Relaxed structures: CsAlBr4

One point defect at a time was put into CsAlBr4: Br vacancy (site 2 of 3); Br interstitial. The perfect cell has 24 atoms. Its lattice was held, and the atoms relaxed.

A neutral Br vacancy (site 2 of 3) in CsAlBr4 (Pnma), 24-atom cell, spin-polarized, relaxed in PBE (GPAW):
23
Lattice="0 7.6955 0 0 0 10.3079 12.6333 0 0" pbc="T T T"
Br 3.832 5.772 0.335
Br 7.614 5.772 1.286
Cs 2.167 1.924 1.598
Br 11.408 3.883 1.84
Br 11.408 7.661 1.84
Al 5.405 5.772 2.038
Cs 8.242 1.924 2.771
Al 11.759 5.772 3.184
Br 5.076 3.891 3.393
Br 5.076 7.652 3.393
Br 1.337 5.772 3.879
Br 10.225 5.772 4.922
Br 2.656 1.924 5.736
Cs 3.796 5.772 6.769
Br 7.238 0.022 6.958
Br 7.238 3.826 6.958
Al 0.726 1.924 7.139
Al 7.391 1.924 8.293
Br 0.978 0.029 8.596
Br 0.978 3.819 8.596
Cs 10.32 5.772 8.731
Br 9.511 1.924 9.305
Br 5.781 1.924 9.969

A neutral Br interstitial in CsAlBr4 (Pnma), 24-atom cell, spin-polarized, relaxed in PBE (GPAW):
25
Lattice="0 7.6955 0 0 0 10.3079 12.6333 0 0" pbc="T T T"
Br 3.765 5.772 0.39
Cs 2.365 1.924 1.077
Br 7.581 5.772 1.093
Br 11.698 3.896 1.705
Br 11.698 7.647 1.705
Al 5.448 5.772 2.016
Cs 8.616 1.924 3.015
Al 11.835 5.772 3.105
Br 5.189 3.881 3.367
Br 5.189 7.662 3.367
Br 1.241 5.772 4.195
Br 10.008 5.772 4.543
Br 2.298 1.924 5.303
Br 11.199 1.924 5.803
Cs 4.041 5.772 6.803
Al 0.584 1.924 6.913
Br 7.488 0.019 7.02
Br 7.488 3.828 7.02
Br 4.142 1.924 7.748
Br 0.807 0.029 8.266
Al 7.635 1.924 8.345
Br 0.807 3.819 8.266
Cs 10.297 5.772 8.594
Br 9.675 1.924 9.476
Br 6.089 1.924 10.126
